Relaxed structures: KTlPb2Cl6

Biaxial strain was applied to KTlPb2Cl6 in the (10-10) plane. Positive strain is tensile. The atoms and the rest of the lattice relaxed, so that the only stress is the imposed one.

KTlPb2Cl6 (R3), relaxed in PBEsol (our DFT code):
{"group": "R3", "cell": {"a": 7.664, "c": 19.243}, "sites": [["Cl", "9b", 0.0248, 0.6142, 0.5459], ["Cl", "9b", 0.0281, 0.402, 0.0472], ["K", "3a", 0, 0, 0.9999], ["Pb", "3a", 0, 0, 0.2859], ["Pb", "3a", 0, 0, 0.7855], ["Tl", "3a", 0, 0, 0.5003]]}

KTlPb2Cl6 (R3), relaxed in LDA (SIESTA) (doubtful: it relaxed to a cell whose proportions differ from the given one's by over 8%):
{"group": "R3", "cell": {"a": 7.724, "c": 17.364}, "sites": [["Cl", "9b", 0.0174, 0.2843, 0.3838], ["Cl", "9b", 0.0385, 0.6252, 0.5433], ["K", "3a", 0, 0, 0.0057], ["Pb", "3a", 0, 0, 0.2773], ["Pb", "3a", 0, 0, 0.7713], ["Tl", "3a", 0, 0, 0.5151]]}

KTlPb2Cl6 (R3), +1% biaxial strain in the (10-10) plane, relaxed in r2SCAN (our DFT code):
10
Lattice="-3.9341 6.4424 2.2439 3.9329 6.4424 2.2417 0.0012 6.4192 -4.4166" pbc="T T T"
Cl -1.767 10.513 -2.553
Cl 1.356 7.324 -1.742
Cl -2.202 7.347 -0.238
Cl 3.147 10.52 -0.112
Pb 0.002 5.523 0.026
Tl 0.013 9.72 0.02
Pb -0.003 15.151 0.058
Cl 0.9 7.342 2.073
K 3.921 6.457 2.227
Cl -1.434 10.532 2.782

KTlPb2Cl6 (R3), +1% biaxial strain in the (10-10) plane, relaxed in PBEsol (our DFT code):
10
Lattice="-3.8694 6.4901 2.2019 3.8686 6.4901 2.2005 0.0008 6.4719 -4.3492" pbc="T T T"
Cl -1.715 10.614 -2.508
Cl 1.359 7.389 -1.716
Cl -2.176 7.41 -0.257
Cl 3.07 10.625 -0.113
Pb 0.003 5.573 0.024
Tl 0.011 9.706 0.013
Pb -0.004 15.296 0.048
Cl 0.877 7.409 2.045
Cl -1.415 10.624 2.707
K -0.011 12.966 4.389

KTlPb2Cl6 (R3), +1% biaxial strain in the (10-10) plane, relaxed in LDA (SIESTA):
10
Lattice="-3.9026 5.8649 2.2538 3.8983 5.8649 2.2461 0.0043 5.8155 -4.3561" pbc="T T T"
Cl -1.794 9.521 -2.404
Cl 1.187 6.728 -1.724
Cl -2.122 6.738 -0.065
Cl 3.074 9.515 -0.147
K -0.013 0.088 -0.013
Pb 0.003 4.88 0.05
Tl 0.017 9.007 0.055
Pb -0.009 13.558 0.118
Cl 0.97 6.721 1.971
Cl -1.313 9.58 2.785

KTlPb2Cl6 (R3), +2% biaxial strain in the (10-10) plane, relaxed in r2SCAN (our DFT code):
10
Lattice="-3.9735 6.5126 2.236 3.9714 6.5126 2.2324 0.002 6.4699 -4.3393" pbc="T T T"
Cl -1.82 10.614 -2.495
Cl 1.383 7.379 -1.701
Cl -2.193 7.427 -0.22
Cl 3.169 10.631 -0.052
Tl 0.024 9.791 0.036
Pb 0.005 5.589 0.051
Pb -0.004 15.317 0.111
Cl 0.921 7.425 2.096
K 3.947 6.511 2.202
Cl -1.461 10.645 2.767

KTlPb2Cl6 (R3), +2% biaxial strain in the (10-10) plane, relaxed in PBEsol (our DFT code):
10
Lattice="-3.9081 6.5611 2.1941 3.9065 6.5611 2.1913 0.0016 6.5226 -4.2714" pbc="T T T"
Cl -1.764 10.717 -2.448
Cl 1.388 7.448 -1.674
Cl -2.168 7.49 -0.239
Cl 3.091 10.735 -0.055
Tl 0.021 9.779 0.029
Pb 0.005 5.639 0.051
Pb -0.007 15.463 0.103
Cl 0.897 7.492 2.065
Cl -1.443 10.74 2.694
K -0.023 13.09 4.356

KTlPb2Cl6 (R3), +2% biaxial strain in the (10-10) plane, relaxed in LDA (SIESTA):
10
Lattice="-3.9437 5.9432 2.2876 3.9344 5.9431 2.271 0.0091 5.834 -4.2393" pbc="T T T"
Cl -1.843 9.605 -2.281
Cl 1.207 6.791 -1.653
Cl -2.115 6.808 -0.003
Cl 3.108 9.585 -0.015
Pb 0.006 4.941 0.108
Tl 0.035 9.065 0.125
Pb -0.018 13.721 0.259
Cl 0.971 6.767 2.056
K 3.908 6.02 2.245
Cl -1.324 9.738 2.818

KTlPb2Cl6 (R3), +3% biaxial strain in the (10-10) plane, relaxed in r2SCAN (our DFT code):
10
Lattice="-4.0129 6.582 2.2264 4.01 6.582 2.2211 0.0028 6.5224 -4.2652" pbc="T T T"
Cl -1.874 10.714 -2.439
Cl 1.407 7.432 -1.661
Cl -2.184 7.507 -0.202
Tl 0.035 9.862 0.047
Cl 3.191 10.746 0
Pb 0.008 5.656 0.073
Pb -0.002 15.484 0.159
Cl 0.943 7.513 2.112
K 3.974 6.565 2.173
Cl -1.488 10.753 2.751

KTlPb2Cl6 (R3), +3% biaxial strain in the (10-10) plane, relaxed in PBEsol (our DFT code):
10
Lattice="-3.9463 6.6304 2.1817 3.945 6.6304 2.1794 0.0013 6.5764 -4.1996" pbc="T T T"
Cl -1.813 10.817 -2.396
Cl 1.417 7.506 -1.635
Cl -2.16 7.567 -0.225
Tl 0.03 9.853 0.038
Cl 3.111 10.852 -0.01
Pb 0.008 5.706 0.074
Pb -0.008 15.63 0.148
Cl 0.917 7.579 2.077
Cl -1.47 10.846 2.677
K -0.033 13.213 4.316

KTlPb2Cl6 (R3), +3% biaxial strain in the (10-10) plane, relaxed in LDA (SIESTA):
10
Lattice="-3.9819 6.006 2.2774 3.9735 6.006 2.2622 0.0082 5.8826 -4.166" pbc="T T T"
Cl -1.89 9.709 -2.224
Cl 1.246 6.837 -1.616
Cl -2.115 6.87 0.005
Cl 3.12 9.688 0.039
Pb 0.008 5.002 0.135
Tl 0.043 9.123 0.139
Pb -0.02 13.882 0.308
Cl 0.994 6.835 2.077
K 3.937 6.072 2.224
Cl -1.35 9.845 2.8

KTlPb2Cl6 (R3), +3% biaxial strain in the (10-10) plane, other dimensions held, relaxed in r2SCAN (our DFT code):
10
Lattice="-4.0114 6.5621 2.2485 4.0114 6.5621 2.2485 0 6.5621 -4.4971" pbc="T T T"
Cl -1.843 10.724 -2.642
Cl 1.384 7.45 -1.743
Cl -2.199 7.48 -0.294
Cl 3.227 10.748 -0.155
Pb -0.003 5.676 -0.006
Tl 0.014 9.84 -0.014
Pb 0.008 15.522 -0.007
Cl 0.891 7.5 2.063
K 3.996 6.563 2.23
Cl -1.465 10.711 2.816

KTlPb2Cl6 (R3), +3% biaxial strain in the (10-10) plane, other dimensions held, relaxed in PBEsol (our DFT code):
10
Lattice="-3.9456 6.6124 2.2117 3.9456 6.6124 2.2117 0 6.6124 -4.4233" pbc="T T T"
Cl -1.782 10.828 -2.599
Cl 1.4 7.526 -1.708
Cl -2.178 7.551 -0.319
Cl 3.161 10.851 -0.141
Pb 0.001 5.716 0.003
Tl 0.008 9.828 -0.015
Pb 0.002 15.658 0
Cl 0.856 7.569 2.046
Cl -1.459 10.815 2.751
K -0.011 13.191 4.406

KTlPb2Cl6 (R3), +3% biaxial strain in the (10-10) plane, other dimensions held, relaxed in LDA (SIESTA):
10
Lattice="-3.9777 5.9642 2.2296 3.9777 5.9642 2.2296 0 5.9642 -4.4593" pbc="T T T"
Cl -1.82 9.758 -2.52
Cl 1.292 6.813 -1.767
Cl -2.173 6.836 -0.19
Cl 3.108 9.756 -0.225
K -0.009 0.079 -0.014
Pb 0.002 5.017 0.013
Tl 0.006 9.084 -0.015
Pb -0.004 13.925 0.007
Cl 0.971 6.839 1.961
Cl -1.373 9.74 2.75
